Relaxed structures: Hf3Zr2Se7Te3

In Hf3Zr2Se7Te3, every Zr atom was replaced by Ti or Sn. Each began in the structure of Hf3Zr2Se7Te3, and the atoms and the lattice relaxed within its symmetry.

Hf3Zr2Se7Te3 (P3m1), relaxed in rev-vdW-DF2 (Quantum ESPRESSO):
{"group": "P3m1", "cell": {"a": 3.8, "c": 31.938}, "sites": [["Hf", "1a", 0, 0, 0.1953], ["Hf", "1a", 0, 0, 0.4017], ["Hf", "1a", 0, 0, 0.9905], ["Se", "1b", "1/3", "2/3", 0.4503], ["Se", "1b", "1/3", "2/3", 0.6567], ["Se", "1b", "1/3", "2/3", 0.8492], ["Se", "1c", "2/3", "1/3", 0.1482], ["Se", "1c", "2/3", "1/3", 0.353], ["Se", "1c", "2/3", "1/3", 0.7503], ["Se", "1c", "2/3", "1/3", 0.9436], ["Te", "1b", "1/3", "2/3", 0.0493], ["Te", "1b", "1/3", "2/3", 0.254], ["Te", "1c", "2/3", "1/3", 0.5491], ["Zr", "1a", 0, 0, 0.609], ["Zr", "1a", 0, 0, 0.7997]]}

Hf3Zr2Se7Te3 (P3m1), relaxed in SCAN+rVV10 (VASP):
{"group": "P3m1", "cell": {"a": 3.808, "c": 32.152}, "sites": [["Hf", "1a", 0, 0, 0.1947], ["Hf", "1a", 0, 0, 0.4018], ["Hf", "1a", 0, 0, 0.9897], ["Se", "1b", "1/3", "2/3", 0.4491], ["Se", "1b", "1/3", "2/3", 0.6566], ["Se", "1b", "1/3", "2/3", 0.8489], ["Se", "1c", "2/3", "1/3", 0.1489], ["Se", "1c", "2/3", "1/3", 0.3543], ["Se", "1c", "2/3", "1/3", 0.7517], ["Se", "1c", "2/3", "1/3", 0.9442], ["Te", "1b", "1/3", "2/3", 0.0474], ["Te", "1b", "1/3", "2/3", 0.2522], ["Te", "1c", "2/3", "1/3", 0.5506], ["Zr", "1a", 0, 0, 0.6097], ["Zr", "1a", 0, 0, 0.8003]]}

Hf3Ti2Se7Te3 (P3m1), relaxed in rev-vdW-DF2 (Quantum ESPRESSO):
{"group": "P3m1", "cell": {"a": 3.71, "c": 31.702}, "sites": [["Hf", "1a", 0, 0, 0.1949], ["Hf", "1a", 0, 0, 0.4053], ["Hf", "1a", 0, 0, 0.986], ["Se", "1b", "1/3", "2/3", 0.4555], ["Se", "1b", "1/3", "2/3", 0.6571], ["Se", "1b", "1/3", "2/3", 0.8432], ["Se", "1c", "2/3", "1/3", 0.1459], ["Se", "1c", "2/3", "1/3", 0.355], ["Se", "1c", "2/3", "1/3", 0.7506], ["Se", "1c", "2/3", "1/3", 0.9374], ["Te", "1b", "1/3", "2/3", 0.0467], ["Te", "1b", "1/3", "2/3", 0.2554], ["Te", "1c", "2/3", "1/3", 0.5564], ["Ti", "1a", 0, 0, 0.6137], ["Ti", "1a", 0, 0, 0.7969]]}

Hf3Ti2Se7Te3 (P3m1), relaxed in SCAN+rVV10 (VASP):
{"group": "P3m1", "cell": {"a": 3.722, "c": 31.889}, "sites": [["Hf", "1a", 0, 0, 0.1943], ["Hf", "1a", 0, 0, 0.4049], ["Hf", "1a", 0, 0, 0.986], ["Se", "1b", "1/3", "2/3", 0.4538], ["Se", "1b", "1/3", "2/3", 0.6564], ["Se", "1b", "1/3", "2/3", 0.8431], ["Se", "1c", "2/3", "1/3", 0.1469], ["Se", "1c", "2/3", "1/3", 0.3559], ["Se", "1c", "2/3", "1/3", 0.7522], ["Se", "1c", "2/3", "1/3", 0.9389], ["Te", "1b", "1/3", "2/3", 0.0453], ["Te", "1b", "1/3", "2/3", 0.2534], ["Te", "1c", "2/3", "1/3", 0.5575], ["Ti", "1a", 0, 0, 0.6139], ["Ti", "1a", 0, 0, 0.7976]]}

Hf3Sn2Se7Te3 (P3m1), relaxed in rev-vdW-DF2 (Quantum ESPRESSO):
{"group": "P3m1", "cell": {"a": 3.839, "c": 32.045}, "sites": [["Hf", "1a", 0, 0, 0.1948], ["Hf", "1a", 0, 0, 0.3993], ["Hf", "1a", 0, 0, 0.9919], ["Se", "1b", "1/3", "2/3", 0.4473], ["Se", "1b", "1/3", "2/3", 0.659], ["Se", "1b", "1/3", "2/3", 0.851], ["Se", "1c", "2/3", "1/3", 0.1484], ["Se", "1c", "2/3", "1/3", 0.3513], ["Se", "1c", "2/3", "1/3", 0.7504], ["Se", "1c", "2/3", "1/3", 0.9457], ["Sn", "1a", 0, 0, 0.6089], ["Sn", "1a", 0, 0, 0.8008], ["Te", "1b", "1/3", "2/3", 0.0499], ["Te", "1b", "1/3", "2/3", 0.2528], ["Te", "1c", "2/3", "1/3", 0.5486]]}

Hf3Sn2Se7Te3 (P3m1), relaxed in SCAN+rVV10 (VASP):
{"group": "P3m1", "cell": {"a": 3.835, "c": 32.221}, "sites": [["Hf", "1a", 0, 0, 0.1951], ["Hf", "1a", 0, 0, 0.399], ["Hf", "1a", 0, 0, 0.9923], ["Se", "1b", "1/3", "2/3", 0.4459], ["Se", "1b", "1/3", "2/3", 0.6567], ["Se", "1b", "1/3", "2/3", 0.8501], ["Se", "1c", "2/3", "1/3", 0.1499], ["Se", "1c", "2/3", "1/3", 0.3522], ["Se", "1c", "2/3", "1/3", 0.752], ["Se", "1c", "2/3", "1/3", 0.9473], ["Sn", "1a", 0, 0, 0.6076], ["Sn", "1a", 0, 0, 0.801], ["Te", "1b", "1/3", "2/3", 0.0495], ["Te", "1b", "1/3", "2/3", 0.2521], ["Te", "1c", "2/3", "1/3", 0.5493]]}

Hf3Ti2Se7Te3 (P3m1), held on the lattice of Hf3Zr2Se7Te3, relaxed in r2SCAN+D3(BJ) (VASP):
{"group": "P3m1", "cell": {"a": 3.818, "c": 31.938}, "sites": [["Hf", "1a", 0, 0, 0.1946], ["Hf", "1a", 0, 0, 0.4056], ["Hf", "1a", 0, 0, 0.9853], ["Se", "1b", "1/3", "2/3", 0.4534], ["Se", "1b", "1/3", "2/3", 0.6558], ["Se", "1b", "1/3", "2/3", 0.8408], ["Se", "1c", "2/3", "1/3", 0.1483], ["Se", "1c", "2/3", "1/3", 0.3578], ["Se", "1c", "2/3", "1/3", 0.7526], ["Se", "1c", "2/3", "1/3", 0.9392], ["Te", "1b", "1/3", "2/3", 0.0434], ["Te", "1b", "1/3", "2/3", 0.2525], ["Te", "1c", "2/3", "1/3", 0.5594], ["Ti", "1a", 0, 0, 0.6147], ["Ti", "1a", 0, 0, 0.7967]]}

Hf3Ti2Se7Te3 (P3m1), held on the lattice of Hf3Zr2Se7Te3, relaxed in rev-vdW-DF2 (Quantum ESPRESSO):
{"group": "P3m1", "cell": {"a": 3.8, "c": 31.938}, "sites": [["Hf", "1a", 0, 0, 0.1948], ["Hf", "1a", 0, 0, 0.4052], ["Hf", "1a", 0, 0, 0.986], ["Se", "1b", "1/3", "2/3", 0.4538], ["Se", "1b", "1/3", "2/3", 0.6558], ["Se", "1b", "1/3", "2/3", 0.8418], ["Se", "1c", "2/3", "1/3", 0.1476], ["Se", "1c", "2/3", "1/3", 0.3564], ["Se", "1c", "2/3", "1/3", 0.7519], ["Se", "1c", "2/3", "1/3", 0.9391], ["Te", "1b", "1/3", "2/3", 0.0449], ["Te", "1b", "1/3", "2/3", 0.2536], ["Te", "1c", "2/3", "1/3", 0.5581], ["Ti", "1a", 0, 0, 0.6143], ["Ti", "1a", 0, 0, 0.7968]]}

Hf3Ti2Se7Te3 (P3m1), held on the lattice of Hf3Zr2Se7Te3, relaxed in SCAN+rVV10 (VASP):
{"group": "P3m1", "cell": {"a": 3.809, "c": 32.153}, "sites": [["Hf", "1a", 0, 0, 0.1954], ["Hf", "1a", 0, 0, 0.4049], ["Hf", "1a", 0, 0, 0.9874], ["Se", "1b", "1/3", "2/3", 0.4522], ["Se", "1b", "1/3", "2/3", 0.652], ["Se", "1b", "1/3", "2/3", 0.842], ["Se", "1c", "2/3", "1/3", 0.1496], ["Se", "1c", "2/3", "1/3", 0.3574], ["Se", "1c", "2/3", "1/3", 0.7539], ["Se", "1c", "2/3", "1/3", 0.9419], ["Te", "1b", "1/3", "2/3", 0.0452], ["Te", "1b", "1/3", "2/3", 0.2531], ["Te", "1c", "2/3", "1/3", 0.556], ["Ti", "1a", 0, 0, 0.611], ["Ti", "1a", 0, 0, 0.7979]]}
